Crystal record: LuFeNO (P4/mmm)

The starting structure is a calculated one from the Open Quantum Materials Database.

Method
PBEsol: plane-wave DFT (VASP), gave the structure
PET-OMat-S: machine-learned potential, relaxed for itself
r2SCAN: meta-GGA DFT (VASP), at the PBEsol geometry
TM: meta-GGA DFT (VASP), at the PBEsol geometry

Computing times, on virtual CPUs of a shared AMD EPYC server
Method | k-points | One run
PBEsol (VASP) | 11×11×8 | not given
r2SCAN (VASP) | 11×11×8 | not given
TM (VASP) | 11×11×8 | not given
HSE06 (VASP) | 6×6×5 | not given
PET-OMat-S | n/a | under 1 s on 1 CPU
PBEsol+DMFT (w2dynamics) | 10×10×8 | 11 min on 8 CPUs
One run is the wall time to compute the 4-atom cell from scratch, at fixed geometry with those k-points, plus any analysis of its bands, orbitals and charges, which differs between methods. DMFT's k-points and times are for primitive cells, which can have fewer atoms, and one run covers its bands and all the iterations of its loop.

PBEsol: This metal's phonons change too much with the k-mesh or smearing to give. TM is Tao and Mo's meta-GGA, which comes from an expansion of the density matrix. The density of states is a broadened average over interpolated bands, and can be 20% or more from the value at the Fermi level itself. Bulk LuFeNO was computed with parallel spins. At its relaxed geometry under PBEsol, the lower of two antiparallel starts ends about 20 meV per magnetic atom higher, and no other order was tried. A review of the runs doubts the band gap from HSE06 (VASP), as the run may have ended in a false, metastable or unconverged electronic or spin state.

Structure
The crystal is tetragonal (P4/mmm). Its primitive cell in extended XYZ format, in Å:
4
Lattice="3.2622 0 0 0 3.2622 0 0 0 4.2962" pbc="T T T"
N 1.631 1.631 0
O 0 0 2.148
Fe 1.631 1.631 2.148
Lu 0 0 0

Properties
Property | Method and value
Formation energy (eV/atom) | PBEsol gives −1.461
Spin moment per atom (μB) | PBEsol gives 0.94, r2SCAN gives 1.00, TM gives 0.98
Volume per atom (Å³) | PBEsol gives 11.43, PET-OMat-S gives 12.23
Bulk modulus (GPa) | PBEsol gives 175, PET-OMat-S gives 157
Density of states at E_F (states/eV per atom) | PBEsol gives 0.67, r2SCAN gives 0.44, TM gives 0.61
Shear modulus (GPa) | PBEsol gives 106, PET-OMat-S gives 95
Debye temperature from elasticity (K) | PBEsol gives 491, PET-OMat-S gives 469

It has no band gap in PBEsol, and the states at the Fermi level are mainly Fe d. Dynamical mean-field theory (PBEsol+DMFT in w2dynamics; U = 7.2 eV and J = 0.82 eV on Fe d; a static U of 6 eV on N p and 8 eV on O p; no 4f states) describes the paramagnet at 600 K. Such results depend on U and J, and a gap is typically 0.6 eV off. The paramagnet is an insulator, whose states are 71% Fe d just below the gap and 19% just above. It has a gap of about 1.3 eV and unscreened d moments of up to 3.8 μB.

Stability
At 0 K, PET-OMat-S finds no imaginary vibration in a supercell of 32 atoms.